Trigonal TaTiNbW4Cr from first principles

This crystal was built from TaNb2W4Mo (R-3m; itself made from TaW3 by substitution) by replacing Mo by Cr, then replacing 50% of the Nb by Ti in an ordered pattern, then rearranging the Nb and Ti atoms into a pattern of space group R-3m.

Method
The geometry is from r2SCAN (our DFT code, 500 eV cutoff) under symmetry constraints. Single-point runs followed with the hybrid HSE06 (our DFT code).

Computing times, on virtual CPUs of a shared AMD EPYC server
Method | k-points | One run
r2SCAN (our DFT code) | 8×8×2 | 3.8 min on 1 CPU
r2SCAN (VASP) | 8×8×2 | not given
OFR2 (VASP) | 8×8×2 | not given
r2SCAN+rVV10 (our DFT code) | 8×8×2 | 1.7 min on 6 CPUs
HSE06 (our DFT code) | 8×8×2 | 2.8 min on 8 CPUs
HSE12s (our DFT code) | 8×8×2 | 3.5 min on 8 CPUs
One run is the wall time to compute the 16-atom cell from scratch, at fixed geometry with those k-points, plus any analysis of its bands, orbitals and charges, which differs between methods.

The properties listed below are for a state with no moment on Cr. HSE06 tends to make a metal's bands too wide and its moments too large, so a GGA is often nearer to measurement. The density of states is a broadened average over interpolated bands, and can be 20% or more from the value at the Fermi level itself. The k-mesh alone can make changes of about 3% in the density of states, so its trend here is hardly resolved.

Structure
The crystal is trigonal (R-3m). Its primitive cell in POSCAR format:
TaTiNbW4Cr
1.0
-4.496 0 0
2.248 3.8936 -0.0006
0 -2.598 -14.4829
Nb Ti Cr Ta W
2 2 2 2 8
Direct
0.6882 0.3765 0.0648
0.8117 0.6235 0.4352
0.1902 0.3804 0.5706
0.3098 0.6196 0.9294
0.75 0.5 0.25
0.25 0.5 0.75
0.5005 0.0011 0.5016
0.9994 0.9989 0.9983
0.0638 0.1276 0.1914
0.5634 0.1267 0.6901
0.376 0.752 0.128
0.8763 0.7525 0.6288
0.4362 0.8724 0.3086
0.9366 0.8732 0.8098
0.124 0.2479 0.3719
0.6237 0.2474 0.8712

Properties
Property | Method and value
Formation energy (eV/atom) | r2SCAN gives 0.058
Volume per atom (Å³) | r2SCAN gives 15.85
Density of states within 0.4 eV of E_F (states/eV per atom) | r2SCAN gives 0.84, HSE06 gives 0.68

It has no band gap in r2SCAN. It has none in HSE06 or HSE12s either.

Stability
At 0 K, PBEsol in our DFT code finds no imaginary vibration at the zone centre. In r2SCAN it is unstable against its elements.